Relaxed structures: MoSeTe

A uniaxial stress strained MoSeTe along [001]. Positive strain is tensile. Indices refer to the conventional cell of the ordered crystal (Pm). On the hexagonal axes of the simpler crystal in which Se and Te aren't told apart, [001] is of the type <0001>. The atoms and the rest of the lattice relaxed, so that the only stress is the imposed one.

MoSeTe (Pm), relaxed in rev-vdW-DF2 (VASP):
{"group": "Pm", "cell": {"a": 5.91, "b": 3.417, "c": 13.654, "beta": 90.81}, "sites": [["Mo", "1a", 0.3194, 0, 0.2492], ["Mo", "1a", 0.6698, 0, 0.7449], ["Mo", "1b", 0.1799, 0.5, 0.7445], ["Mo", "1b", 0.8306, 0.5, 0.2488], ["Se", "1a", 0.3369, 0, 0.6235], ["Se", "1a", 0.3445, 0, 0.8655], ["Se", "1b", 0.1556, 0.5, 0.1293], ["Se", "1b", 0.8381, 0.5, 0.627], ["Te", "1a", 0.652, 0, 0.1138], ["Te", "1a", 0.6623, 0, 0.384], ["Te", "1b", 0.1634, 0.5, 0.388], ["Te", "1b", 0.8476, 0.5, 0.8814]]}

MoSeTe (Pm), +0.5% uniaxial strain along [001], relaxed in rev-vdW-DF2 (VASP):
{"group": "Pm", "cell": {"a": 5.908, "b": 3.416, "c": 13.724, "beta": 90.83}, "sites": [["Mo", "1a", 0.3191, 0, 0.2493], ["Mo", "1a", 0.6702, 0, 0.7448], ["Mo", "1b", 0.1801, 0.5, 0.7445], ["Mo", "1b", 0.8302, 0.5, 0.2489], ["Se", "1a", 0.337, 0, 0.624], ["Se", "1a", 0.3449, 0, 0.8648], ["Se", "1b", 0.1552, 0.5, 0.13], ["Se", "1b", 0.8383, 0.5, 0.6274], ["Te", "1a", 0.6517, 0, 0.1144], ["Te", "1a", 0.6621, 0, 0.3835], ["Te", "1b", 0.1632, 0.5, 0.3875], ["Te", "1b", 0.848, 0.5, 0.8808]]}

MoSeTe (Pm), +1% uniaxial strain along [001], relaxed in rev-vdW-DF2 (VASP):
{"group": "Pm", "cell": {"a": 5.906, "b": 3.415, "c": 13.792, "beta": 90.86}, "sites": [["Mo", "1a", 0.3192, 0, 0.2494], ["Mo", "1a", 0.6703, 0, 0.7448], ["Mo", "1b", 0.1801, 0.5, 0.7444], ["Mo", "1b", 0.83, 0.5, 0.249], ["Se", "1a", 0.337, 0, 0.6244], ["Se", "1a", 0.3451, 0, 0.8642], ["Se", "1b", 0.1549, 0.5, 0.1307], ["Se", "1b", 0.8383, 0.5, 0.6279], ["Te", "1a", 0.6515, 0, 0.115], ["Te", "1a", 0.6622, 0, 0.3831], ["Te", "1b", 0.1633, 0.5, 0.3869], ["Te", "1b", 0.8481, 0.5, 0.8802]]}

MoSeTe (Pm), +1.5% uniaxial strain along [001], relaxed in rev-vdW-DF2 (VASP):
{"group": "Pm", "cell": {"a": 5.905, "b": 3.414, "c": 13.861, "beta": 90.86}, "sites": [["Mo", "1a", 0.3191, 0, 0.2495], ["Mo", "1a", 0.6705, 0, 0.7446], ["Mo", "1b", 0.1802, 0.5, 0.7443], ["Mo", "1b", 0.8297, 0.5, 0.2492], ["Se", "1a", 0.3371, 0, 0.6249], ["Se", "1a", 0.3454, 0, 0.8635], ["Se", "1b", 0.1547, 0.5, 0.1314], ["Se", "1b", 0.8384, 0.5, 0.6282], ["Te", "1a", 0.6514, 0, 0.1157], ["Te", "1a", 0.662, 0, 0.3827], ["Te", "1b", 0.1631, 0.5, 0.3865], ["Te", "1b", 0.8483, 0.5, 0.8796]]}

MoSeTe (Pm), +1.5% uniaxial strain along [001], other dimensions held, relaxed in rev-vdW-DF2 (VASP):
{"group": "Pm", "cell": {"a": 5.91, "b": 3.417, "c": 13.861, "beta": 90.82}, "sites": [["Mo", "1a", 0.3191, 0, 0.2495], ["Mo", "1a", 0.6704, 0, 0.7447], ["Mo", "1b", 0.1802, 0.5, 0.7444], ["Mo", "1b", 0.8299, 0.5, 0.2491], ["Se", "1a", 0.3372, 0, 0.6249], ["Se", "1a", 0.3451, 0, 0.8635], ["Se", "1b", 0.155, 0.5, 0.1315], ["Se", "1b", 0.8385, 0.5, 0.6284], ["Te", "1a", 0.6517, 0, 0.1157], ["Te", "1a", 0.6619, 0, 0.3825], ["Te", "1b", 0.163, 0.5, 0.3864], ["Te", "1b", 0.848, 0.5, 0.8795]]}
